Relaxed structures: PbO2

Films of PbO2 with (001) faces were cut to different thicknesses. Each has the bulk's composition, and bare surfaces. The in-plane lattice was held at the bulk's, and all atoms relaxed.

The (001) surface of PbO2 (P42/mnm), 3.4 Å film, relaxed in r2SCAN (VASP):
6
Lattice="4.9928 0 0 0 4.9928 0 0 0 14.7068" pbc="T T F"
O 3.746 1.247 6.251
O 1.247 3.746 6.251
Pb 2.496 2.496 7.349
Pb 0 0 7.357
O 1.25 1.25 8.456
O 3.743 3.743 8.456

The (001) surface of PbO2 (P42/mnm), 3.4 Å film, relaxed in PBEsol (VASP):
6
Lattice="4.9986 0 0 0 4.9986 0 0 0 14.7068" pbc="T T F"
O 3.749 1.249 6.243
O 1.249 3.749 6.243
Pb 0 0 7.354
Pb 2.499 2.499 7.353
O 1.25 1.25 8.464
O 3.749 3.749 8.464

The (001) surface of PbO2 (P42/mnm), 5.1 Å film, relaxed in r2SCAN (VASP):
9
Lattice="4.9928 0 0 0 4.9928 0 0 0 16.4135" pbc="T T F"
O 3.923 1.07 6.398
O 1.07 3.923 6.398
Pb 2.496 2.496 6.568
Pb 0 0 8.207
O 1.473 1.473 8.207
O 3.52 3.52 8.207
Pb 2.496 2.496 9.845
O 3.923 1.07 10.016
O 1.07 3.923 10.016

The (001) surface of PbO2 (P42/mnm), 5.1 Å film, relaxed in PBEsol (VASP):
9
Lattice="4.9986 0 0 0 4.9986 0 0 0 16.4135" pbc="T T F"
O 3.929 1.07 6.389
O 1.07 3.929 6.389
Pb 2.499 2.499 6.579
Pb 0 0 8.207
O 1.479 1.479 8.207
O 3.519 3.519 8.207
Pb 2.499 2.499 9.835
O 3.929 1.07 10.024
O 1.07 3.929 10.024

The (001) surface of PbO2 (P42/mnm), 6.8 Å film, relaxed in r2SCAN (VASP):
12
Lattice="4.9928 0 0 0 4.9928 0 0 0 18.1203" pbc="T T F"
O 3.919 1.074 6.35
O 1.074 3.919 6.35
Pb 2.496 2.496 6.75
Pb 0 0 7.982
O 1.488 1.488 8.328
O 3.504 3.504 8.328
O 3.985 1.008 9.792
O 1.008 3.985 9.792
Pb 2.496 2.496 10.138
Pb 0 0 11.37
O 1.423 1.423 11.771
O 3.57 3.57 11.771

The (001) surface of PbO2 (P42/mnm), 6.8 Å film, relaxed in PBEsol (VASP):
12
Lattice="4.9986 0 0 0 4.9986 0 0 0 18.1203" pbc="T T F"
O 3.922 1.076 6.336
O 1.076 3.922 6.336
Pb 2.499 2.499 6.779
Pb 0 0 7.963
O 1.491 1.491 8.346
O 3.508 3.508 8.346
O 3.99 1.009 9.774
O 1.009 3.99 9.774
Pb 2.499 2.499 10.158
Pb 0 0 11.341
O 1.423 1.423 11.784
O 3.576 3.576 11.784

The (001) surface of PbO2 (P42/mnm), 8.5 Å film, relaxed in r2SCAN (VASP):
15
Lattice="4.9928 0 0 0 4.9928 0 0 0 19.827" pbc="T T F"
O 3.932 1.061 6.374
O 1.061 3.932 6.374
Pb 2.496 2.496 6.609
Pb 0 0 8.133
O 1.503 1.503 8.232
O 3.49 3.49 8.232
O 4.027 0.966 9.914
Pb 2.496 2.496 9.914
O 0.966 4.027 9.914
O 1.503 1.503 11.595
O 3.49 3.49 11.595
Pb 0 0 11.694
Pb 2.496 2.496 13.218
O 3.932 1.061 13.453
O 1.061 3.932 13.453

The (001) surface of PbO2 (P42/mnm), 8.5 Å film, relaxed in PBEsol (VASP):
15
Lattice="4.9986 0 0 0 4.9986 0 0 0 19.827" pbc="T T F"
O 3.939 1.06 6.366
O 1.06 3.939 6.366
Pb 2.499 2.499 6.621
Pb 0 0 8.124
O 1.508 1.508 8.238
O 3.491 3.491 8.238
O 4.037 0.961 9.914
Pb 2.499 2.499 9.914
O 0.961 4.037 9.914
O 1.508 1.508 11.589
O 3.491 3.491 11.589
Pb 0 0 11.703
Pb 2.499 2.499 13.206
O 3.939 1.06 13.461
O 1.06 3.939 13.461
